Relaxed structures: Sb2S3

Biaxial strain was applied to Sb2S3 in the (0001) plane. Positive strain is tensile. The atoms and the rest of the lattice relaxed, so that the only stress is the imposed one.

Sb2S3 (R-3m), -0.75% biaxial strain in the (0001) plane, relaxed in PBE+D3(BJ) (VASP):
{"group": "R-3m", "cell": {"a": 3.85, "c": 27.368}, "sites": [["S", "3a", 0, 0, 0], ["S", "6c", 0, 0, 0.2142], ["Sb", "6c", 0, 0, 0.3993]]}

Sb2S3 (R-3m), +0.75% biaxial strain in the (0001) plane, relaxed in PBE+D3(BJ) (VASP):
{"group": "R-3m", "cell": {"a": 3.909, "c": 26.958}, "sites": [["S", "3a", 0, 0, 0], ["S", "6c", 0, 0, 0.2143], ["Sb", "6c", 0, 0, 0.3994]]}

Sb2S3 (R-3m), +1.5% biaxial strain in the (0001) plane, relaxed in PBE+D3(BJ) (VASP):
{"group": "R-3m", "cell": {"a": 3.938, "c": 26.746}, "sites": [["S", "3a", 0, 0, 0], ["S", "6c", 0, 0, 0.2143], ["Sb", "6c", 0, 0, 0.3995]]}

Sb2S3 (R-3m), +1.5% biaxial strain in the (0001) plane, other dimensions held, relaxed in PBE+D3(BJ) (VASP):
{"group": "R-3m", "cell": {"a": 3.938, "c": 27.166}, "sites": [["S", "3a", 0, 0, 0], ["S", "6c", 0, 0, 0.2157], ["Sb", "6c", 0, 0, 0.3988]]}
